Relaxed structures: Sr2WO5

Biaxial strain was applied to Sr2WO5 in the (001) plane. Positive strain is tensile. Indices refer to the conventional cell of the ordered crystal (C2/c). The atoms and the rest of the lattice relaxed, so that the only stress is the imposed one.

Sr2WO5 (C2/c), relaxed in r2SCAN (our DFT code):
{"group": "C2/c", "cell": {"a": 11.364, "b": 5.677, "c": 7.718, "beta": 109.68}, "sites": [["O", "4e", 0, 0.0689, 0.25], ["O", "8f", 0.1267, 0.2361, 0.5878], ["O", "8f", 0.129, 0.2255, 0.0397], ["Sr", "8f", 0.1721, 0.4743, 0.3357], ["W", "4a", 0, 0, 0]]}

Sr2WO5 (C2/c), relaxed in LDA (SIESTA):
{"group": "C2/c", "cell": {"a": 11.207, "b": 5.57, "c": 7.642, "beta": 109.63}, "sites": [["O", "4e", 0, 0.0817, 0.25], ["O", "8f", 0.1272, 0.2408, 0.5917], ["O", "8f", 0.1316, 0.226, 0.0372], ["Sr", "8f", 0.1711, 0.4671, 0.3348], ["W", "4a", 0, 0, 0]]}

Sr2WO5 (C2/c), -2.4% biaxial strain in the (001) plane, relaxed in HSE06 (our DFT code):
{"group": "C2/c", "cell": {"a": 11.105, "b": 5.564, "c": 7.756, "beta": 108.61}, "sites": [["O", "4e", 0, 0.0714, 0.25], ["O", "8f", 0.1265, 0.24, 0.5861], ["O", "8f", 0.1306, 0.2262, 0.0385], ["Sr", "8f", 0.1706, 0.4714, 0.3337], ["W", "4a", 0, 0, 0]]}

Sr2WO5 (C2/c), -2.4% biaxial strain in the (001) plane, relaxed in PBEsol (our DFT code):
{"group": "C2/c", "cell": {"a": 11.038, "b": 5.514, "c": 7.757, "beta": 108.65}, "sites": [["O", "4e", 0, 0.0749, 0.25], ["O", "8f", 0.1274, 0.2441, 0.5878], ["O", "8f", 0.1329, 0.2279, 0.0389], ["Sr", "8f", 0.1703, 0.4684, 0.3336], ["W", "4a", 0, 0, 0]]}

Sr2WO5 (C2/c), -2.4% biaxial strain in the (001) plane, relaxed in r2SCAN (our DFT code):
{"group": "C2/c", "cell": {"a": 11.092, "b": 5.539, "c": 7.784, "beta": 108.57}, "sites": [["O", "4e", 0, 0.0762, 0.25], ["O", "8f", 0.1265, 0.2426, 0.5876], ["O", "8f", 0.1319, 0.2264, 0.0378], ["Sr", "8f", 0.1695, 0.4681, 0.333], ["W", "4a", 0, 0, 0]]}

Sr2WO5 (C2/c), -1.2% biaxial strain in the (001) plane, relaxed in HSE06 (our DFT code):
{"group": "C2/c", "cell": {"a": 11.241, "b": 5.633, "c": 7.726, "beta": 109.16}, "sites": [["O", "4e", 0, 0.0652, 0.25], ["O", "8f", 0.1266, 0.2369, 0.5854], ["O", "8f", 0.1292, 0.226, 0.0404], ["Sr", "8f", 0.1721, 0.4755, 0.3352], ["W", "4a", 0, 0, 0]]}

Sr2WO5 (C2/c), -1.2% biaxial strain in the (001) plane, relaxed in PBEsol (our DFT code):
{"group": "C2/c", "cell": {"a": 11.173, "b": 5.581, "c": 7.722, "beta": 109.19}, "sites": [["O", "4e", 0, 0.0719, 0.25], ["O", "8f", 0.1275, 0.2408, 0.588], ["O", "8f", 0.1315, 0.2273, 0.0395], ["Sr", "8f", 0.1717, 0.4714, 0.3349], ["W", "4a", 0, 0, 0]]}

Sr2WO5 (C2/c), -1.2% biaxial strain in the (001) plane, relaxed in r2SCAN (our DFT code):
{"group": "C2/c", "cell": {"a": 11.228, "b": 5.607, "c": 7.747, "beta": 109.11}, "sites": [["O", "4e", 0, 0.0745, 0.25], ["O", "8f", 0.1266, 0.2393, 0.5883], ["O", "8f", 0.1304, 0.2258, 0.038], ["Sr", "8f", 0.1706, 0.4704, 0.3342], ["W", "4a", 0, 0, 0]]}

Sr2WO5 (C2/c), +1.2% biaxial strain in the (001) plane, relaxed in HSE06 (our DFT code):
{"group": "C2/c", "cell": {"a": 11.514, "b": 5.769, "c": 7.701, "beta": 110.25}, "sites": [["O", "4e", 0, 0.0159, 0.75], ["O", "8f", 0.1269, 0.2309, 0.0703], ["O", "8f", 0.127, 0.229, 0.5584], ["Sr", "8f", 0.1771, 0.4952, 0.8389], ["W", "4a", 0, 0, 0]]}

Sr2WO5 (C2/c), +1.2% biaxial strain in the (001) plane, relaxed in PBEsol (our DFT code):
{"group": "C2/c", "cell": {"a": 11.445, "b": 5.717, "c": 7.694, "beta": 110.31}, "sites": [["O", "4e", 0, 0.0404, 0.75], ["O", "8f", 0.1279, 0.235, 0.0798], ["O", "8f", 0.129, 0.2291, 0.5504], ["Sr", "8f", 0.1763, 0.4865, 0.8386], ["W", "4a", 0, 0, 0]]}

Sr2WO5 (C2/c), +1.2% biaxial strain in the (001) plane, relaxed in r2SCAN (our DFT code):
{"group": "C2/c", "cell": {"a": 11.501, "b": 5.743, "c": 7.698, "beta": 110.26}, "sites": [["O", "4e", 0, 0.0591, 0.75], ["O", "8f", 0.1268, 0.2333, 0.086], ["O", "8f", 0.1278, 0.2259, 0.5431], ["Sr", "8f", 0.174, 0.4797, 0.8374], ["W", "4a", 0, 0, 0]]}

Sr2WO5 (C2/c), +2.4% biaxial strain in the (001) plane, relaxed in HSE06 (our DFT code):
{"group": "C2/m", "cell": {"a": 11.457, "b": 5.838, "c": 3.837, "beta": 108.02}, "sites": [["O", "2c", 0, 0, 0.5], ["O", "8j", 0.1262, 0.2282, 0.1221], ["Sr", "4i", 0.1784, 0.5, 0.6768], ["W", "2a", 0, 0, 0]]}

Sr2WO5 (C2/c), +2.4% biaxial strain in the (001) plane, relaxed in PBEsol (our DFT code):
{"group": "C2/m", "cell": {"a": 11.397, "b": 5.785, "c": 3.842, "beta": 108.24}, "sites": [["O", "2c", 0, 0, 0.5], ["O", "8j", 0.1279, 0.2312, 0.1244], ["Sr", "4i", 0.1786, 0.5, 0.6771], ["W", "2a", 0, 0, 0]]}

Sr2WO5 (C2/c), +2.4% biaxial strain in the (001) plane, relaxed in r2SCAN (our DFT code):
{"group": "C2/m", "cell": {"a": 11.452, "b": 5.812, "c": 3.853, "beta": 108.2}, "sites": [["O", "2c", 0, 0, 0.5], ["O", "8j", 0.127, 0.2299, 0.1233], ["Sr", "4i", 0.1773, 0.5, 0.6754], ["W", "2a", 0, 0, 0]]}

Sr2WO5 (C2/c), +2.4% biaxial strain in the (001) plane, relaxed in GAM (VASP) (doubtful):
{"group": "C2/m", "cell": {"a": 11.642, "b": 5.968, "c": 3.862, "beta": 107.68}, "sites": [["O", "2c", 0, 0, 0.5], ["O", "8j", 0.1258, 0.227, 0.1213], ["Sr", "4i", 0.179, 0.5, 0.6776], ["W", "2a", 0, 0, 0]]}

Sr2WO5 (C2/c), +2.4% biaxial strain in the (001) plane, relaxed in LDA (SIESTA):
{"group": "C2/m", "cell": {"a": 11.306, "b": 5.704, "c": 3.829, "beta": 108.44}, "sites": [["O", "2c", 0, 0, 0.5], ["O", "8j", 0.1287, 0.2334, 0.1258], ["Sr", "4i", 0.1774, 0.5, 0.6754], ["W", "2a", 0, 0, 0]]}

Sr2WO5 (C2/c), +2.4% biaxial strain in the (001) plane, other dimensions held, relaxed in HSE06 (our DFT code):
{"group": "C2/m", "cell": {"a": 11.551, "b": 5.838, "c": 3.864, "beta": 108.76}, "sites": [["O", "2c", 0, 0, 0.5], ["O", "8j", 0.126, 0.228, 0.1238], ["Sr", "4i", 0.1785, 0.5, 0.6781], ["W", "2a", 0, 0, 0]]}

Sr2WO5 (C2/c), +2.4% biaxial strain in the (001) plane, other dimensions held, relaxed in PBEsol (our DFT code):
{"group": "C2/m", "cell": {"a": 11.488, "b": 5.785, "c": 3.86, "beta": 108.9}, "sites": [["O", "2c", 0, 0, 0.5], ["O", "8j", 0.1276, 0.2311, 0.1259], ["Sr", "4i", 0.1788, 0.5, 0.6783], ["W", "2a", 0, 0, 0]]}
